Computed properties of HfSn2WSe8 (P3m1)

HfSn2WSe8 was modelled from HfSn2PtSe8 (P3m1; itself made from PtSe2 by substitution) by replacing Pt by W.

How was it computed?
r2SCAN+rVV10: meta-GGA DFT (VASP), gave the structure
rev-vdW-DF2: plane-wave DFT (Quantum ESPRESSO), relaxed for itself
LDA+SOC: plane-wave DFT (VASP), at the r2SCAN+rVV10 geometry

Computing times, on virtual CPUs of a shared Intel Xeon server
Method | k-points | One run
r2SCAN+rVV10 (VASP) | 9×9×1 | not given
rev-vdW-DF2 (Quantum ESPRESSO) | 9×9×1 | 5.2 min on 8 CPUs
LDA+SOC (VASP) | 9×9×1 | not given
r2SCAN (GPAW) | 9×9×1 | not given
mBEEF (VASP) | 9×9×1 | not given
HSE06 (VASP) | 5×5×1 | not given
One run is the wall time to compute the 12-atom cell from scratch, at fixed geometry with those k-points, plus any analysis of its bands, orbitals and charges, which differs between methods.

A machine-learned potential finds that this structure, once disturbed, distorts and gains at least 47 meV per atom. The density of states is a broadened average over interpolated bands, and can be 20% or more from the value at the Fermi level itself.

Where are the atoms?
The crystal is trigonal (P3m1). Its primitive cell in POSCAR format:
HfSn2WSe8
1.0
3.7084 0 0
-1.8542 3.2116 0
0 0 24.8611
Se Sn Hf W
8 2 1 1
Direct
0.6667 0.3333 0.1812
0.3333 0.6667 0.0604
0.6667 0.3333 0.4336
0.3333 0.6667 0.3079
0.6667 0.3333 0.6909
0.3333 0.6667 0.5636
0.6667 0.3333 0.9414
0.3333 0.6667 0.821
0 0 0.4986
0 0 0.7558
0 0 0.2447
0 0 0.0009

What does the calculation predict?
Property | Method and value
Formation energy (eV/atom) | r2SCAN+rVV10 gives −0.628, rev-vdW-DF2 gives −0.515
Volume per atom (Å³) | r2SCAN+rVV10 gives 24.67, rev-vdW-DF2 gives 24.59
Density of states within 0.4 eV of E_F (states/eV per atom) | r2SCAN+rVV10 gives 0.20, rev-vdW-DF2 gives 0.26, LDA+SOC gives 0.27

It has no band gap in r2SCAN+rVV10, and the states at the Fermi level are mainly W d and Se p.